Relaxed structures: GeSi5N8

Biaxial strain was applied to GeSi5N8 in the (001) plane. Positive strain is tensile. Indices refer to the conventional cell of the ordered crystal (Pm). On the hexagonal axes of the simpler crystal in which Si and Ge aren't told apart, (001) is of the type {10-10}. The atoms and the rest of the lattice relaxed, so that the only stress is the imposed one.

GeSi5N8 (Pm), -1.5% biaxial strain in the (001) plane, relaxed in PBE (Quantum ESPRESSO):
{"group": "Pm", "cell": {"a": 7.607, "b": 2.913, "c": 7.782, "beta": 119.18}, "sites": [["Ge", "1b", 0.77, 0.5, 0.172], ["N", "1a", 0.3251, 0, 0.298], ["N", "1a", 0.3352, 0, 0.6709], ["N", "1a", 0.7026, 0, 0.0156], ["N", "1a", 0.9697, 0, 0.6688], ["N", "1b", 0.0415, 0.5, 0.3474], ["N", "1b", 0.2983, 0.5, 0.9717], ["N", "1b", 0.6613, 0.5, 0.3368], ["N", "1b", 0.6661, 0.5, 0.6928], ["Si", "1a", 0.1811, 0, 0.4168], ["Si", "1a", 0.2309, 0, 0.827], ["Si", "1a", 0.5931, 0, 0.7624], ["Si", "1b", 0.4005, 0.5, 0.2297], ["Si", "1b", 0.8245, 0.5, 0.5901]]}

GeSi5N8 (Pm), -0.75% biaxial strain in the (001) plane, relaxed in PBE (Quantum ESPRESSO):
{"group": "Pm", "cell": {"a": 7.665, "b": 2.935, "c": 7.764, "beta": 119.48}, "sites": [["Ge", "1b", 0.7697, 0.5, 0.1727], ["N", "1a", 0.3267, 0, 0.2978], ["N", "1a", 0.3344, 0, 0.6695], ["N", "1a", 0.7006, 0, 0.0166], ["N", "1a", 0.9694, 0, 0.6705], ["N", "1b", 0.0421, 0.5, 0.3442], ["N", "1b", 0.299, 0.5, 0.9708], ["N", "1b", 0.662, 0.5, 0.3382], ["N", "1b", 0.6658, 0.5, 0.6943], ["Si", "1a", 0.1807, 0, 0.4136], ["Si", "1a", 0.2311, 0, 0.8264], ["Si", "1a", 0.5917, 0, 0.7621], ["Si", "1b", 0.402, 0.5, 0.2302], ["Si", "1b", 0.8248, 0.5, 0.593]]}

GeSi5N8 (Pm), +0.75% biaxial strain in the (001) plane, relaxed in PBE (Quantum ESPRESSO):
{"group": "Pm", "cell": {"a": 7.729, "b": 2.979, "c": 7.743, "beta": 119.62}, "sites": [["Ge", "1b", 0.5952, 0.5, 0.7695], ["N", "1a", 0.0324, 0, 0.3295], ["N", "1a", 0.2947, 0, 0.9689], ["N", "1a", 0.666, 0, 0.333], ["N", "1a", 0.6787, 0, 0.6974], ["N", "1b", 0.3225, 0.5, 0.6633], ["N", "1b", 0.3313, 0.5, 0.3001], ["N", "1b", 0.7052, 0.5, 0.0432], ["N", "1b", 0.968, 0.5, 0.6651], ["Si", "1a", 0.406, 0, 0.2311], ["Si", "1a", 0.7723, 0, 0.18], ["Si", "1a", 0.8275, 0, 0.5891], ["Si", "1b", 0.1735, 0.5, 0.4046], ["Si", "1b", 0.2265, 0.5, 0.8253]]}

GeSi5N8 (Pm), +1.5% biaxial strain in the (001) plane, other dimensions held, relaxed in PBE (Quantum ESPRESSO):
{"group": "Pm", "cell": {"a": 7.775, "b": 3.001, "c": 7.788, "beta": 119.52}, "sites": [["Ge", "1b", 0.5952, 0.5, 0.7706], ["N", "1a", 0.0335, 0, 0.33], ["N", "1a", 0.2939, 0, 0.9678], ["N", "1a", 0.6662, 0, 0.3331], ["N", "1a", 0.6778, 0, 0.6978], ["N", "1b", 0.3224, 0.5, 0.6632], ["N", "1b", 0.3315, 0.5, 0.2992], ["N", "1b", 0.7069, 0.5, 0.0444], ["N", "1b", 0.9668, 0.5, 0.6651], ["Si", "1a", 0.4061, 0, 0.23], ["Si", "1a", 0.7738, 0, 0.181], ["Si", "1a", 0.8263, 0, 0.5892], ["Si", "1b", 0.1745, 0.5, 0.4047], ["Si", "1b", 0.2251, 0.5, 0.8242]]}
